Relaxed structures: TaSbV2O10

One point defect at a time was put into TaSbV2O10: O vacancy (site 3 of 4); V vacancy; Sb-on-V antisite. The perfect cell has 28 atoms. Its lattice was held, and the atoms relaxed.

A neutral O vacancy (site 3 of 4) in TaSbV2O10 (P4), 28-atom cell, relaxed in PBEsol (VASP):
27
Lattice="6.7348 3.9143 0 0 3.9143 -6.7348 0 3.9143 6.7348" pbc="T T T"
O 2.033 4.924 -6.341
O 3.784 6.874 -5.286
O 3.155 4.882 -3.421
Ta 3.427 6.693 -3.387
O 5.405 6.765 -3.119
O 0.55 5.332 -2.14
O 2.854 2.856 -1.46
O 3.187 6.888 -1.476
O 0.044 2.878 -0.412
O 4.608 8.908 -0.391
O 4.733 4.887 -0.289
Sb 6.729 8.825 -0.077
Sb 0.015 0.994 0.046
V 3.319 2.058 0.008
V 3.427 5.928 -0.013
O 2.114 4.931 0.221
O 6.731 10.852 0.395
O 3.706 6.708 1.512
O 6.611 5.411 2.039
O 6.201 8.51 2.105
O 1.651 3.337 3.03
O 1.519 6.219 3.042
V 0.06 2.474 3.403
Ta 3.26 6.957 3.384
V 6.659 9.502 3.384
O 5.022 6.49 3.812
O 0.046 4.474 4.708

A neutral V vacancy in TaSbV2O10 (P4), 28-atom cell, spin-polarized, relaxed in PBEsol (VASP):
27
Lattice="6.7348 3.9143 0 0 3.9143 -6.7348 0 3.9143 6.7348" pbc="T T T"
O 3.444 6.167 -5.286
O 6.575 8.867 -4.741
O 1.386 2.908 -3.501
V 6.707 5.898 -3.36
O 3.341 4.829 -3.27
Ta 3.343 6.864 -3.338
O 5.312 6.868 -3.263
O 0.203 4.961 -1.951
O 3.199 6.799 -1.401
O 4.75 4.844 -0.102
O 4.681 9.098 -0.101
Sb 6.734 5.061 0.017
V 3.356 5.849 0.049
O 6.429 7.021 -0.04
Sb 6.72 8.975 0.025
O 2.045 1.276 0.052
O 0.284 7.021 0.059
O 1.963 4.845 0.211
O 3.508 6.817 1.412
O 6.528 8.834 1.994
O 1.385 2.968 3.151
O 3.375 4.814 3.172
V 0.002 2.004 3.385
Ta 3.349 6.804 3.508
O 5.323 6.831 3.596
O 0.116 4.937 4.775
O 3.191 6.498 5.361

A neutral Sb-on-V antisite in TaSbV2O10 (P4), 28-atom cell, relaxed in PBEsol (VASP):
28
Lattice="6.7348 3.9143 0 0 3.9143 -6.7348 0 3.9143 6.7348" pbc="T T T"
O 3.362 4.917 -3.428
Ta 3.372 6.983 -3.354
O 5.34 6.781 -3.031
O 0.353 4.923 -1.982
O 3.011 3.015 -1.456
O 3.008 6.811 -1.402
O 4.759 4.984 -0.368
O 4.828 8.577 -0.413
O 0.266 2.954 0.023
Sb 0.022 4.908 -0.005
Sb 6.713 4.908 0.005
V 3.367 5.91 0
Sb 3.367 9.717 0
O 6.469 10.783 -0.023
O 1.975 4.984 0.368
O 1.907 8.577 0.413
O 3.727 6.811 1.402
O 3.724 3.015 1.456
O 6.382 4.923 1.982
O 6.4 8.821 1.968
O 1.395 6.781 3.031
O 1.404 2.89 3.058
V 0 1.963 3.367
O 3.373 4.917 3.428
V 0 5.853 3.367
Ta 3.363 6.983 3.354
O 5.331 6.804 3.677
O 0.334 4.906 4.767
